Tetragonal Hf4Ni4Al2SbAs from first principles

This crystal was modelled from Hf2Ni2AlSb (I-42d) by replacing 50% of the Sb by As in an ordered pattern.

HSE06: hybrid DFT (our DFT code), gave the structure
PET-OMat-S: machine-learned potential, relaxed for itself
mBJ: DFT with a model potential (VASP), at the HSE06 geometry
TASK: meta-GGA DFT (VASP), at the HSE06 geometry

Computing times, on virtual CPUs of a shared AMD EPYC server
Method | k-points | One run
HSE06 (our DFT code) | 3×3×3 | 1.7 min on 2 CPUs
r2SCAN (our DFT code) | 6×6×6 | 2.7 min on 1 CPU
mBJ (VASP) | 6×6×6 | not given
TASK (VASP) | 6×6×6 | not given
DSH (VASP) | 4×4×4 | not given
PET-OMat-S | n/a | under 1 s on 1 CPU
One run is the wall time to compute the 12-atom cell from scratch, at fixed geometry with those k-points, plus any analysis of its bands, orbitals and charges, which differs between methods. One run of DSH (VASP) leaves out the run for its permittivity. Semilocal runs correct the energies, forces and stresses of HSE06 (our DFT code) for a coarse k-mesh, and a single run's time leaves them out.

The properties listed below are for a state with no moment on Ni. Spin-orbit coupling is left out of the properties listed below, though the crystal holds Sb. TASK is a meta-GGA for band gaps, whose exchange depends strongly on the kinetic energy density, with LDA correlation. The HSE06 k-mesh is coarse, which can put its gap about 0.05 eV off.

The crystal is tetragonal (I-4). Its primitive cell in extended XYZ format, in Å:
12
Lattice="-2.9555 2.9555 5.9281 2.9555 -2.9555 5.9281 2.9555 2.9555 -5.9281" pbc="T T T"
Al 0 2.955 2.964
Al 0 0 0
Ni 1.501 1.466 4.423
Ni 4.422 1.454 1.505
Ni 1.454 1.489 -1.505
Ni -1.466 1.501 7.433
As 2.955 0 2.964
Sb 0 0 5.928
Hf 0 2.955 5.878
Hf 0 2.955 0.05
Hf 0 0 8.964
Hf 0 0 2.892

At 0 K, PBEsol in our DFT code finds no imaginary vibration at the zone centre. Its HSE06 energy of mixing from Hf2Ni2AlSb and Hf2Ni2AlAs in the I-42d structure is +8 meV/atom.

Property | Method and value
Band gap (eV) | HSE06 gives 0.71, mBJ gives 0.51, TASK gives 0.77
Formation energy (eV/atom) | HSE06 gives −0.763, PET-OMat-S gives −0.661
Volume per atom (Å³) | HSE06 gives 17.26, PET-OMat-S gives 17.48
Bulk modulus (GPa) | HSE06 gives 142, PET-OMat-S gives 139
Harmonic-mean hole mass (m_e) | TASK gives 0.73
Shear modulus (GPa) | HSE06 gives 87, PET-OMat-S gives 82